Relaxed structures: Al4P3As

In Al4P3As, every As atom was replaced by N or Sb. Each began in the structure of Al4P3As, and the atoms and the lattice relaxed within its symmetry.

Al4P3Sb (Amm2), held on the lattice of Al4P3As, relaxed in PBE (VASP):
{"group": "Amm2", "cell": {"a": 3.933, "b": 7.865, "c": 11.12}, "sites": [["Al", "2a", 0, 0, 0.5176], ["Al", "2a", 0, 0, 0.9976], ["Al", "4e", 0.5, 0.2344, 0.7425], ["P", "2b", 0.5, 0, 0.8748], ["P", "4d", 0, 0.2464, 0.1254], ["Sb", "2b", 0.5, 0, 0.3742]]}
